Relaxed structures: MnPt3

Hydrostatic pressure was applied to MnPt3. The atoms and the lattice relaxed at each pressure.

MnPt3 (Pm-3m), at 1.5 GPa, spin-polarized, relaxed in PBE (our DFT code):
{"group": "Pm-3m", "cell": {"a": 3.919}, "sites": [["Mn", "1a", 0, 0, 0], ["Pt", "3c", 0, 0.5, 0.5]]}

MnPt3 (Pm-3m), at 1.5 GPa, spin-polarized, relaxed in r2SCAN (VASP):
{"group": "Pm-3m", "cell": {"a": 3.904}, "sites": [["Mn", "1a", 0, 0, 0], ["Pt", "3c", 0, 0.5, 0.5]]}

MnPt3 (Pm-3m), at 3 GPa, spin-polarized, relaxed in PBE (our DFT code):
{"group": "Pm-3m", "cell": {"a": 3.91}, "sites": [["Mn", "1a", 0, 0, 0], ["Pt", "3c", 0, 0.5, 0.5]]}

MnPt3 (Pm-3m), at 6 GPa, spin-polarized, relaxed in PBE (our DFT code):
{"group": "Pm-3m", "cell": {"a": 3.894}, "sites": [["Mn", "1a", 0, 0, 0], ["Pt", "3c", 0, 0.5, 0.5]]}
